Magnetic moments of Li2Mn6HgO12 (P-3)

The starting structure is that of NaLi2Ru6O12 (P-3), with Ru replaced by Mn, and Na replaced by Hg.

VASP relaxed the atoms and the lattice in PBE+U, with PBE PAW potentials (Li_sv, O, Mn_pv, Hg), a 520 eV cutoff, Gaussian smearing of 0.05 eV, U = 3.9 eV on Mn d and 3×3×8 k-points along the computed cell's own vectors. r2SCAN was run once at that geometry, with no U, from the same starting spins. The spins are collinear and spin–orbit coupling is left out, so no moment has an orbital part. An atom's moment is the part within a sphere round it, so the atoms' moments needn't add up to the cell's. In a test, such moments on V to Ni lay typically 0.2 to 0.4 μB from measured ordered moments. In a test, a search of spin orders like the one below ended with antiparallel spins for three in four known antiferromagnets, and with parallel ones for seven in eight ferromagnets.

Computing times, on virtual CPUs of a shared Intel Xeon server
Method | k-points | Work | Runs | Total CPU time
PBE+U (VASP) | 3×3×8 | 1 cell of 21 atoms, relaxed | 5 | 2.9 h
r2SCAN (VASP) | 3×3×8 | 1 cell of 21 atoms, fixed geometry | 1 | 54 min
A total includes any relaxation, mostly from another method's geometry, and further runs for band edges, spin states, other properties or references, whose cells and meshes can differ.

A machine-learned potential finds that the relaxed structure, once disturbed, distorts and gains about 8 meV per atom or more. In a metal, r2SCAN tends to overstate moments. The PBE+U formation energy is against the pure elements, each relaxed by the same method but with no U on Mn. It includes the fitted corrections of Wang et al. (2021) that the Materials Project uses: −0.687 eV for each O and −1.668 eV for each Mn. In a test on known compounds, such values lay typically 0.05 eV per atom from measured enthalpies, and over 0.18 in one case of ten. It doesn't show whether the crystal is stable against other compounds.

The crystal is trigonal (P-3). Its 21-atom cell in extended XYZ format, in Å:
21
Lattice="9.326 0 0 -4.663 8.0765 0 0 0 2.8992" pbc="T T T"
Li 4.663 2.692 2.166
Li 0 5.384 0.733
O 3.064 3.199 0.728
O -0.361 7.023 2.172
O 1.599 4.877 2.172
O -1.239 4.253 2.172
O 5.902 3.824 0.728
O -2.788 6.401 0.709
O 2.388 0.787 2.19
O 5.024 1.054 0.728
O 0.513 2.462 0.709
O 7.451 1.675 2.19
O 4.15 5.615 2.19
O 2.275 7.29 0.709
Mn 1.796 2.769 2.166
Mn 6.03 0.17 2.166
Mn -1.367 7.906 0.733
Mn 6.163 5.137 2.166
Mn -1.5 2.94 0.733
Mn 2.867 5.307 0.733
Hg 0 0 0

Spin moments in μB, in the same order of atoms:
PBE+U: 0.00 0.00 −0.11 −0.11 −0.11 −0.11 −0.11 −0.14 −0.14 −0.11 −0.14 −0.14 −0.14 −0.14 3.74 3.74 3.74 3.74 3.74 3.74 −0.04
r2SCAN: 0.00 0.00 −0.02 −0.02 −0.02 −0.02 −0.02 −0.08 −0.08 −0.02 −0.08 −0.08 −0.08 −0.08 3.49 3.49 3.49 3.49 3.49 3.49 −0.15

Property | Method and value
Net spin moment of the 21-atom cell | PBE+U gives 21.28 μB, r2SCAN gives 20.75 μB
Formation energy | PBE+U gives −1.851 eV/atom
Volume | PBE+U gives 10.40 Å³ per atom

In PBE+U the state given has parallel spins, and no gap or one of under 0.1 eV. Its spins started with sizes of 5 μB on Mn. The crystal was first relaxed from a start with parallel spins, and two other patterns of signs were then tried at that geometry. The first state is the one given. The nearest other had antiparallel spins that don't cancel, with a net moment of 6.93 μB for this cell, and lay 70 meV per atom of Mn above it. An order that wasn't tried may lie lower. The relaxation kept the symmetry of the atoms and their starting spins. Any distortions of under 0.02 Å were then averaged out. r2SCAN reached another spin state than PBE+U did.